Relaxed structures: Fe5Ga2Si

The amount of Hg in Fe5Ga2Si was varied, by putting it in place of one Ga atom in cells of 32 and 16 atoms. In each cell the atoms and the lattice relaxed.

Hg substituting for Ga in Fe5Ga2Si (I4/mmm), 12.5% Hg, spin-polarized, relaxed in PBEsol:
{"group": "I4mm", "cell": {"a": 5.573, "c": 22.953}, "sites": [["Fe", "2a", 0, 0, 0.2513], ["Fe", "2a", 0, 0, 0.7529], ["Fe", "4b", 0, 0.5, 0.4981], ["Fe", "8c", 0.2427, 0.2427, 0.6952], ["Fe", "8c", 0.2445, 0.2445, 0.5549], ["Fe", "8c", 0.2489, 0.2489, 0.3102], ["Fe", "8c", 0.2496, 0.2496, 0.9399], ["Ga", "2a", 0, 0, 0.374], ["Ga", "2a", 0, 0, 0.6255], ["Ga", "2a", 0, 0, 0.8735], ["Ga", "4b", 0, 0.5, 0.1237], ["Ga", "4b", 0, 0.5, 0.3762], ["Hg", "2a", 0, 0, 0.1269], ["Si", "2a", 0, 0, 0.4968], ["Si", "2a", 0, 0, 0.998], ["Si", "4b", 0, 0.5, 0.2524]]}

Hg substituting for Ga in Fe5Ga2Si (I4/mmm), 25% Hg, spin-polarized, relaxed in PBEsol:
16
Lattice="-3.8992 3.8992 0 3.916 3.916 0 1.958 1.958 -6.133" pbc="T T T"
Fe 1.958 1.958 -6.057
Fe 1.949 4.048 -4.754
Fe 0.149 5.848 -4.754
Fe 3.784 5.884 -4.754
Fe 1.984 7.683 -4.754
Hg 1.958 1.958 -3.178
Ga 3.916 3.916 -3.034
Ga 1.966 5.866 -2.995
Ga 0.008 3.908 -2.943
Fe -0.006 1.907 -1.377
Fe -1.992 3.893 -1.377
Fe 2.009 3.922 -1.377
Fe 0.023 5.908 -1.377
Fe 0.008 3.908 -0.142
Si 1.958 1.958 -0.021
Si 1.966 5.866 -0.038
